Relaxed structures: InAl3P4

One point defect at a time was put into InAl3P4: In-on-Al antisite (site 1 of 2); Al vacancy (site 2 of 2); In-on-Al antisite (site 2 of 2). The perfect cell has 32 atoms. Its lattice was held, and the atoms relaxed.

A neutral In-on-Al antisite (site 1 of 2) in InAl3P4 (I-42m), 32-atom cell, relaxed in PBEsol:
{"group": "I-4", "cell": {"a": 7.874, "c": 22.233}, "sites": [["Al", "2a", 0, 0, 0], ["Al", "2c", 0, 0.5, 0.25], ["Al", "2d", 0, 0.5, 0.75], ["Al", "4e", 0, 0, 0.2522], ["Al", "4f", 0, 0.5, 0.0001], ["Al", "8g", 0.2468, 0.7524, 0.8739], ["In", "2b", 0, 0, 0.5], ["In", "8g", 0.2464, 0.2469, 0.8738], ["P", "8g", 0.0128, 0.2518, 0.6896], ["P", "8g", 0.013, 0.7375, 0.4361], ["P", "8g", 0.0135, 0.7502, 0.9405], ["P", "8g", 0.0137, 0.2471, 0.1921]]}

A neutral Al vacancy (site 2 of 2) in InAl3P4 (I-42m), 32-atom cell, spin-polarized, relaxed in PBEsol:
{"group": "I-4m2", "cell": {"a": 7.874, "c": 22.233}, "sites": [["Al", "2a", 0, 0, 0], ["Al", "2c", 0, 0.5, 0.25], ["Al", "2d", 0, 0.5, 0.75], ["Al", "16j", 0.2452, 0.2461, 0.3774], ["In", "4e", 0, 0, 0.248], ["In", "4f", 0, 0.5, 0.0034], ["P", "8i", 0, 0.2156, 0.4391], ["P", "8i", 0, 0.2395, 0.9354], ["P", "8i", 0, 0.2616, 0.6853], ["P", "8i", 0, 0.2654, 0.1828]]}

A neutral In-on-Al antisite (site 2 of 2) in InAl3P4 (I-42m), 32-atom cell, relaxed in PBEsol:
{"group": "I-4m2", "cell": {"a": 7.874, "c": 22.233}, "sites": [["Al", "2b", 0, 0, 0.5], ["Al", "2c", 0, 0.5, 0.25], ["Al", "2d", 0, 0.5, 0.75], ["Al", "16j", 0.2468, 0.2472, 0.3738], ["In", "2a", 0, 0, 0], ["In", "4e", 0, 0, 0.2473], ["In", "4f", 0, 0.5, 0.0001], ["P", "8i", 0, 0.2365, 0.435], ["P", "8i", 0, 0.2491, 0.9305], ["P", "8i", 0, 0.2597, 0.6867], ["P", "8i", 0, 0.2655, 0.184]]}
